Magnetic moments of Mn2Ti4Si2Ge3 (Ibam)

The starting structure is that of Ti6Ge5 (Ibam), with the Ti on one of its sites replaced by Mn, and the Ge on one of its sites replaced by Si.

VASP relaxed the atoms and the lattice in PBE, with PBE PAW potentials (Si, Ti_pv, Mn_pv, Ge_d), a 520 eV cutoff, Gaussian smearing of 0.1 eV and 5×5×5 k-points along the computed cell's own vectors. The spins are collinear and spin–orbit coupling is left out, so no moment has an orbital part. An atom's moment is the part within a sphere round it, so the atoms' moments needn't add up to the cell's. In a test, such moments on V to Ni lay typically 0.2 to 0.4 μB from measured ordered moments. In a test, a search of spin orders like the one below ended with antiparallel spins for three in four known antiferromagnets, and with parallel ones for seven in eight ferromagnets.

Computing times, on virtual CPUs of a shared server
Method | k-points | Work | Runs | Total CPU time
PBE (VASP) | 5×5×5 | 1 cell of 22 atoms, relaxed | 13 | 15 h
A total includes any relaxation, mostly from another method's geometry, and further runs for band edges, spin states, other properties or references, whose cells and meshes can differ.

A machine-learned potential finds that the relaxed structure, once disturbed, distorts and gains about 48 meV per atom or more. The PBE formation energy is against the pure elements, each relaxed by the same method, and has no fitted corrections. In a test on known compounds, such values lay typically 0.05 eV per atom from measured enthalpies, and over 0.18 in one case of ten. It doesn't show whether the crystal is stable against other compounds.

Net spin moment of the 22-atom cell: PBE gives 0.00 μB
Formation energy: PBE gives −0.403 eV/atom
Volume: PBE gives 15.54 Å³ per atom

In PBE the state given has antiparallel spins that cancel, and no gap or one of under 0.1 eV. Its spins started with sizes of 4 μB on Mn. The crystal was first relaxed from a start with parallel spins, and two other patterns of signs were then tried at that geometry. The lower lay 17 meV per atom of Mn below the first state, so it was relaxed in its turn and is the one given. The first had parallel spins, with a net moment of 11.93 μB for this cell. An order that wasn't tried may lie lower. The relaxation kept the symmetry of the atoms and their starting spins. Any distortions of under 0.02 Å were then averaged out.

The crystal is orthorhombic (Ibam). Its 22-atom cell in extended XYZ format, in Å:
22
Lattice="0 0 5.1767 7.5243 0 0 -3.7621 8.7754 2.5884" pbc="T T T"
Si -1.462 3.695 5.177
Si 5.224 5.081 2.588
Si 2.3 5.081 5.177
Si 1.462 3.695 2.588
Ti 5.563 1.198 5.177
Ti -1.8 7.577 2.588
Ti 1.8 7.577 5.177
Ti 1.962 1.198 2.588
Ti 3.762 3.32 1.294
Ti 0 5.455 3.883
Ti 0 5.455 6.471
Ti 3.762 3.32 3.883
Mn 4.66 5.822 5.177
Mn -0.898 2.954 2.588
Mn 0.898 2.954 5.177
Mn 2.865 5.822 2.588
Ge -0.951 7.545 5.177
Ge 4.713 1.231 2.588
Ge 2.811 1.231 5.177
Ge 0.951 7.545 2.588
Ge 0 0 3.883
Ge 0 0 1.294

Spin moments in μB, in the same order of atoms:
PBE: 0.02 −0.02 −0.02 0.02 0.05 −0.05 −0.05 0.05 −0.08 0.08 0.08 −0.08 3.00 −3.00 −3.00 3.00 −0.02 0.02 0.02 −0.02 0.00 0.00